Relaxed structures: ScBiO3

Biaxial strain was applied to ScBiO3 in the (100) plane. Positive strain is tensile. Indices refer to the conventional cell of the ordered crystal (Cc). The atoms and the rest of the lattice relaxed, so that the only stress is the imposed one.

ScBiO3 (Cc), -1.2% biaxial strain in the (100) plane, relaxed in PBEsol (VASP):
{"group": "Cc", "cell": {"a": 9.885, "b": 5.713, "c": 9.901, "beta": 108.08}, "sites": [["Bi", "4a", 0.1281, 0.2003, 0.6286], ["Bi", "4a", 0.359, 0.3032, 0.3721], ["O", "4a", 0.0703, 0.1834, 0.0802], ["O", "4a", 0.1356, 0.0397, 0.832], ["O", "4a", 0.1527, 0.4537, 0.375], ["O", "4a", 0.3326, 0.0369, 0.6305], ["O", "4a", 0.3378, 0.4739, 0.1687], ["O", "4a", 0.4125, 0.317, 0.9231], ["Sc", "4a", 0.241, 0.2519, 0.0011], ["Sc", "4a", 0.4919, 0.2573, 0.7508]]}

ScBiO3 (Cc), -2.4% biaxial strain in the (100) plane, relaxed in PBEsol (VASP):
{"group": "Cc", "cell": {"a": 9.944, "b": 5.644, "c": 9.781, "beta": 107.65}, "sites": [["Bi", "4a", 0.1416, 0.2028, 0.126], ["Bi", "4a", 0.3725, 0.2945, 0.8728], ["O", "4a", 0.0873, 0.1841, 0.5756], ["O", "4a", 0.1611, 0.0278, 0.3302], ["O", "4a", 0.1685, 0.46, 0.8706], ["O", "4a", 0.3469, 0.0472, 0.1247], ["O", "4a", 0.3632, 0.4621, 0.6687], ["O", "4a", 0.4301, 0.3151, 0.4213], ["Sc", "4a", 0.0084, 0.2423, 0.7491], ["Sc", "4a", 0.259, 0.2488, 0.499]]}

ScBiO3 (Cc), -3.6% biaxial strain in the (100) plane, relaxed in PBEsol (VASP):
{"group": "Cc", "cell": {"a": 10.013, "b": 5.575, "c": 9.661, "beta": 107.26}, "sites": [["Bi", "4a", 0.1415, 0.2072, 0.1249], ["Bi", "4a", 0.3723, 0.2898, 0.8739], ["O", "4a", 0.0868, 0.1863, 0.5741], ["O", "4a", 0.1611, 0.0266, 0.3298], ["O", "4a", 0.1693, 0.4596, 0.87], ["O", "4a", 0.3461, 0.0479, 0.1253], ["O", "4a", 0.3637, 0.4628, 0.6692], ["O", "4a", 0.4304, 0.3124, 0.4228], ["Sc", "4a", 0.0084, 0.2431, 0.749], ["Sc", "4a", 0.259, 0.2489, 0.499]]}

ScBiO3 (Cc), -3.6% biaxial strain in the (100) plane, relaxed in r2SCAN (VASP) (doubtful):
{"group": "Cc", "cell": {"a": 10.061, "b": 5.619, "c": 9.714, "beta": 107.31}, "sites": [["Bi", "4a", 0.1433, 0.2019, 0.1258], ["Bi", "4a", 0.3736, 0.2975, 0.872], ["O", "4a", 0.0875, 0.1851, 0.5751], ["O", "4a", 0.1578, 0.03, 0.3301], ["O", "4a", 0.1708, 0.4587, 0.869], ["O", "4a", 0.3465, 0.0429, 0.1281], ["O", "4a", 0.3614, 0.4678, 0.6678], ["O", "4a", 0.4301, 0.3149, 0.4223], ["Sc", "4a", 0.0088, 0.2449, 0.7489], ["Sc", "4a", 0.2589, 0.2497, 0.4989]]}

ScBiO3 (Cc), -3.6% biaxial strain in the (100) plane, other dimensions held, relaxed in PBEsol (VASP):
{"group": "Cc", "cell": {"a": 9.798, "b": 5.575, "c": 9.661, "beta": 107.9}, "sites": [["Bi", "4a", 0.1417, 0.2167, 0.1232], ["Bi", "4a", 0.3747, 0.2818, 0.8747], ["O", "4a", 0.0863, 0.1844, 0.5745], ["O", "4a", 0.1606, 0.0326, 0.328], ["O", "4a", 0.1694, 0.4532, 0.8748], ["O", "4a", 0.3477, 0.0489, 0.1221], ["O", "4a", 0.3594, 0.464, 0.6701], ["O", "4a", 0.4313, 0.3148, 0.4229], ["Sc", "4a", 0.0087, 0.2385, 0.7489], ["Sc", "4a", 0.2589, 0.2498, 0.4988]]}
